Monoclinic CoCu3 from first principles

The starting structure is that of Cu (Fm-3m), with 1/4 of the Cu replaced by Co in one ordered arrangement.

How was it computed?
The geometry is from PBEsol (420 eV cutoff) under symmetry constraints. Single-point runs followed with r2SCAN. Values from the machine-learned potential MACE-MPA-0 follow a separate relaxation.

Computing times, on virtual CPUs of a shared Intel Xeon (Granite Rapids) server
Method | k-points | One run
PBEsol | 9×9×10 | 1.7 min on 16 CPUs
r2SCAN | 9×9×10 | 3.1 min on 16 CPUs
MACE-MPA-0 | n/a | under 1 s on 1 CPU
One run is the wall time to compute the 8-atom cell from scratch, at fixed geometry with those k-points, plus any analysis of its bands, orbitals and charges, which differs between methods.

The density of states is a broadened average over interpolated bands, and can be 20% or more from the value at the Fermi level itself. The spins were started parallel, and another order may lie lower.

Where are the atoms?
Monoclinic, C2/c (No. 15), with a = 5.026 Å, b = 10.043 Å, c = 4.291 Å, β = 125.0°
Co 4e (0, 0.0558, 3/4)
Cu 4e (0, 0.4378, 1/4), 4e (0, 0.6885, 1/4), 4e (0, 0.1876, 1/4)

What does the calculation predict?
Formation energy (eV/atom): PBEsol gives 0.112, MACE-MPA-0 gives 0.115
Spin moment per atom (μB): PBEsol gives 0.36, r2SCAN gives 0.45
Volume per atom (Å³): PBEsol gives 11.09, MACE-MPA-0 gives 11.72
Bulk modulus (GPa): MACE-MPA-0 gives 140
Density of states at E_F (states/eV per atom): PBEsol gives 0.76, r2SCAN gives 0.46

It has no band gap in PBEsol, and the states at the Fermi level are mainly Co d.

What is known of its stability?
At 0 K, MACE-MPA-0 finds no imaginary vibration in a supercell of 64 atoms. In PBEsol it is unstable against its elements.